C6H8I2N2Ni (P2/c)

C6H8I2N2Ni was derived from C6H8Cl2N2Pd (P2/c) by replacing Pd by Ni, then replacing Cl by I.

Method
Structure relaxed by r2SCAN+rVV10 in our DFT code. Also run on that structure: the hybrid HSE06 (our DFT code). Relaxed separately: rVV10 (our DFT code).

Computing times, on virtual CPUs of a shared AMD EPYC server
Method | k-points | One run
r2SCAN+rVV10 (our DFT code) | 3×2×4 | 70 s on 2 CPUs
r2SCAN+rVV10 (VASP) | 3×2×4 | not given
rVV10 (our DFT code) | 3×2×4 | 86 s on 1 CPU
rSCAN (VASP) | 3×2×4 | not given
M06-2X (VASP) | 2×1×2 | not given
HSE06 (our DFT code) | 3×2×3 | 2.8 min on 2 CPUs
One run is the wall time to compute the 38-atom cell from scratch, at fixed geometry with those k-points, plus any analysis of its bands, orbitals and charges, which differs between methods. Semilocal runs correct the energies, forces and stresses of HSE06 (our DFT code) for a coarse k-mesh, and a single run's time leaves them out.

The properties listed below are for a state with no moment on Ni. Spin-orbit coupling is left out of the properties listed below, though the crystal holds I. The formation energy's elemental references include diamond-cubic C and the I2 molecule. The HSE06 k-mesh is coarse, which can put its gap about 0.05 eV off.

Structure
Monoclinic, P2/c (No. 13), with a = 7.353 Å, b = 10.792 Å, c = 7.248 Å, β = 115.8°
H 4g (0.274, 0.3783, 0.450), 4g (0.183, 0.6214, 0.120), 4g (0.149, 0.1388, 0.472), 4g (0.328, 0.0611, 0.112)
C 4g (0.402, 0.2477, 0.673), 4g (0.302, 0.1374, 0.594), 4g (0.402, 0.0265, 0.672)
N 4g (0.315, 0.6312, 0.104)
I 4g (0.233, 0.3428, 0.066)
Ni 2f (1/2, 0.5022, 1/4)

Stability
At 0 K, rVV10 finds almost no stiffness against one strain.

Properties
Method | Band gap (eV) | Formation energy (eV/atom) | Volume per atom (Å³) | Harmonic-mean electron mass (m_e)
r2SCAN+rVV10 | 1.17 | −0.200 | 13.63 | 1.934
HSE06 | 2.85 | n/a | n/a | 1.883
rVV10 | 0.71 | −0.212 | 13.72 | 1.763

In r2SCAN+rVV10 the gap is nearly direct; the valence edge is mainly Ni d. M06-2X typically makes a semiconductor's gap 2.3 eV too wide. The hybrid M06-2X in the program VASP disagrees on the band gap, giving 6.26 eV.